Relaxed structures: HfTiSe3Te

In HfTiSe3Te, every Hf atom was replaced by Zr, Mo or Sn. Each began in the structure of HfTiSe3Te, and the atoms and the lattice relaxed within its symmetry.

ZrTiSe3Te (P21/m), relaxed in rev-vdW-DF2 (VASP):
{"group": "P2_1/m", "cell": {"a": 6.392, "b": 3.681, "c": 12.445, "beta": 90.08}, "sites": [["Se", "2e", 0.0821, 0.25, 0.12], ["Se", "2e", 0.0851, 0.25, 0.6333], ["Se", "2e", 0.4152, 0.25, 0.882], ["Te", "2e", 0.4179, 0.25, 0.3471], ["Ti", "2e", 0.2489, 0.75, 0.0003], ["Zr", "2e", 0.2414, 0.75, 0.5017]]}

MoTiSe3Te (P21/m), held on the lattice of HfTiSe3Te, relaxed in rev-vdW-DF2 (VASP):
{"group": "P2_1/m", "cell": {"a": 6.38, "b": 3.674, "c": 12.47, "beta": 90.05}, "sites": [["Mo", "2e", 0.175, 0.75, 0.5092], ["Se", "2e", 0.0851, 0.25, 0.6439], ["Se", "2e", 0.0857, 0.25, 0.1189], ["Se", "2e", 0.4198, 0.25, 0.8794], ["Te", "2e", 0.4248, 0.25, 0.3851], ["Ti", "2e", 0.2494, 0.75, 0.9979]]}
